CuInCl4 (I-4)

The starting structure is a calculated one, made by putting other elements into a structure from the Materials Project or the Crystallography Open Database and relaxing it with the learned potential PET-OMat.

Method
Our DFT code relaxed the cell in r2SCAN, with our DFT code's soft PAW datasets, plane waves to 500 eV, Gaussian smearing of 0.02 eV. A copy was also relaxed with the hybrid HSE06 (VASP), PBEsol (our DFT code) and r2SCAN+D3(BJ)+SOC (our DFT code).

Computing times, on virtual CPUs of a shared AMD EPYC server
Method | k-points | One run
r2SCAN (our DFT code) | 6×6×6 | 53 s on 1 CPU
PBEsol (our DFT code) | 6×6×6 | 40 s on 1 CPU
r2SCAN+D3(BJ)+SOC (our DFT code) | 6×6×6 | 66 s on 1 CPU
DSH (our DFT code) | 4×4×4 | 2.2 min on 1 CPU
HSE06 (VASP) | 3×3×3 | not given
One run is the wall time to compute the 6-atom cell from scratch, at fixed geometry with those k-points, plus any analysis of its bands, orbitals and charges, which differs between methods. One run of DSH (our DFT code) leaves out the run for its permittivity. Semilocal runs correct the energies, forces and stresses of HSE06 (VASP) for a coarse k-mesh, and a single run's time leaves them out.

The HSE06 k-mesh is coarse, which can put its gap about 0.05 eV off.

Properties
Property | r2SCAN | HSE06 | PBEsol | r2SCAN+D3(BJ)+SOC
Band gap (eV) | 1.51 | 3.10 | 1.25 | 1.44
Formation energy (eV/atom) | −1.071 | −1.008 | −0.886 | −1.094
Volume per atom (Å³) | 26.98 | 30.14 | 27.17 | 25.45
Mean static permittivity | 5.6 | n/a | n/a | n/a
Bulk modulus (GPa) | n/a | n/a | 5 | n/a
Harmonic-mean electron mass (m_e) | 0.511 | 0.559 | 0.481 | 0.481

In r2SCAN the valence edge is mainly Cu d; the conduction edge is mainly In s and Cl p. The hybrid DSH in our DFT code disagrees on the band gap, giving 5.16 eV. LDA in the program GPAW disagrees on the volume per atom, giving 23.29 Å³.

Stability
At 0 K, r2SCAN finds no imaginary vibration at the zone centre.

Structure
data_CuInCl4
_symmetry_space_group_name_H-M 'I-4'
_symmetry_Int_Tables_number 82
_cell_length_a 5.466
_cell_length_b 5.466
_cell_length_c 10.836
_cell_angle_alpha 90
_cell_angle_beta 90
_cell_angle_gamma 90
loop_
_atom_site_label
_atom_site_fract_x
_atom_site_fract_y
_atom_site_fract_z
Cl1 0.2523 0.2565 0.3784
Cu1 0 0 0
In1 0.5 0 0.25

In has 4 Cl at 2.39 Å; Cu has 4 Cl at 2.31 Å.